Relaxed structures: InGaSe2

Biaxial strain was applied to a sheet of InGaSe2 in its plane. Positive strain is tensile. Only the atoms relaxed in the strained cells.

A sheet of InGaSe2, -0.75% biaxial strain in its plane, relaxed in PBEsol (GPAW):
4
Lattice="3.8327 0 0 -1.9163 3.3192 0 0 0 18.1205" pbc="T T F"
Se 0 2.213 6.504
In 1.916 1.106 7.873
Ga 1.916 1.106 10.474
Se 0 2.213 11.627

A sheet of InGaSe2, +0.75% biaxial strain in its plane, relaxed in PBEsol (GPAW):
4
Lattice="3.8906 0 0 -1.9453 3.3694 0 0 0 18.1205" pbc="T T F"
Se 0 2.246 6.534
In 1.945 1.123 7.871
Ga 1.945 1.123 10.473
Se 0 2.246 11.6

A sheet of InGaSe2, +1.5% biaxial strain in its plane, relaxed in PBEsol (GPAW):
4
Lattice="3.9196 0 0 -1.9598 3.3944 0 0 0 18.1205" pbc="T T F"
Se 0 2.263 6.549
In 1.96 1.131 7.869
Ga 1.96 1.131 10.473
Se 0 2.263 11.587
